Relaxed structures: NaLiNb2O6

In NaLiNb2O6, every Li atom was replaced by H or K. Each began in the structure of NaLiNb2O6, and the atoms and the lattice relaxed within its symmetry.

NaHNb2O6 (R3), unstable to distortion according to a learned potential, relaxed in PBE (VASP):
{"group": "R3", "cell": {"a": 5.399, "c": 14.58}, "sites": [["H", "3a", 0, 0, 0.8575], ["Na", "3a", 0, 0, 0.2564], ["Nb", "3a", 0, 0, 0.0024], ["Nb", "3a", 0, 0, 0.4898], ["O", "9b", 0.1209, 0.3442, 0.0601], ["O", "9b", 0.1395, 0.7801, 0.5524]]}
